Crystal record: SrFe3Ti4O12 (Im-3)

The starting structure is that of CaCu3Ti4O12 (Im-3), with Cu replaced by Fe, and Ca replaced by Sr.

VASP relaxed the atoms and the lattice in PBE+U, with PBE PAW potentials (O, Ti_pv, Fe_pv, Sr_sv), a 520 eV cutoff, Gaussian smearing of 0.05 eV, U = 5.3 eV on Fe d and 4×4×4 k-points along the computed cell's own vectors. r2SCAN was run once at that geometry, with no U, from the same starting spins. The spins are collinear and spin–orbit coupling is left out, so no moment has an orbital part. An atom's moment is the part within a sphere round it, so the atoms' moments needn't add up to the cell's. In a test, such moments on V to Ni lay typically 0.2 to 0.4 μB from measured ordered moments. In a test, a search of spin orders like the one below ended with antiparallel spins for three in four known antiferromagnets, and with parallel ones for seven in eight ferromagnets.

Computing times, on virtual CPUs of a shared server
Method | k-points | Work | Runs | Total CPU time
PBE+U (VASP) | 4×4×4 | 1 cell of 20 atoms, relaxed | 3 | 28 min
r2SCAN (VASP) | 4×4×4 | 1 cell of 20 atoms, fixed geometry | 1 | 18 min
A total includes any relaxation, mostly from another method's geometry, and further runs for band edges, spin states, other properties or references, whose cells and meshes can differ.

The PBE+U formation energy is against the pure elements, each relaxed by the same method but with no U on Fe. It includes the fitted corrections of Wang et al. (2021) that the Materials Project uses: −0.687 eV for each O and −2.256 eV for each Fe. In a test on known compounds, such values lay typically 0.05 eV per atom from measured enthalpies, and over 0.18 in one case of ten. It doesn't show whether the crystal is stable against other compounds.

The crystal is cubic (Im-3). Its 20-atom cell in fractional coordinates:
a, b, c = 6.564, 6.564, 6.564 Å; α, β, γ = 109.47°, 109.47°, 109.47°
O 0.8914 0.1912 0.7002
O 0.1912 0.2998 0.491
O 0.1086 0.8088 0.2998
O 0.8088 0.2998 0.1086
O 0.491 0.1912 0.2998
O 0.2998 0.1086 0.8088
O 0.7002 0.509 0.8088
O 0.1912 0.7002 0.8914
O 0.509 0.8088 0.7002
O 0.2998 0.491 0.1912
O 0.7002 0.8914 0.1912
O 0.8088 0.7002 0.509
Ti 0.5 0.5 0.5
Ti 0 0.5 0
Ti 0 0 0.5
Ti 0.5 0 0
Fe 0.5 0 0.5
Fe 0.5 0.5 0
Fe 0 0.5 0.5
Sr 0 0 0

Spin moments in μB, in the same order of atoms:
PBE+U: 0.02 0.02 0.02 0.02 0.02 0.02 0.02 0.02 0.02 0.02 0.02 0.02 0.05 0.05 0.05 0.05 3.73 3.73 3.73 0.01
r2SCAN: 0.05 0.05 0.05 0.05 0.05 0.05 0.05 0.05 0.05 0.05 0.05 0.05 0.02 0.02 0.02 0.02 3.65 3.65 3.65 0.01

Net spin moment of the 20-atom cell: PBE+U gives 12.00 μB, r2SCAN gives 12.00 μB
Formation energy: PBE+U gives −2.904 eV/atom
Volume: PBE+U gives 10.89 Å³ per atom

In PBE+U the state given has parallel spins, and a gap at the computed k-points. Its spins started with sizes of 0.6 μB on Ti and 5 μB on Fe. The crystal was first relaxed from a start with parallel spins, and one other pattern of signs was then tried at that geometry. The first state is the one given. The other had antiparallel spins that don't cancel, with a net moment of 4.00 μB for this cell, and lay within 1 meV per atom of Fe of it, above or below. So small a difference leaves the true order open. The relaxation kept the symmetry of the atoms and their starting spins. Any distortions of under 0.02 Å were then averaged out.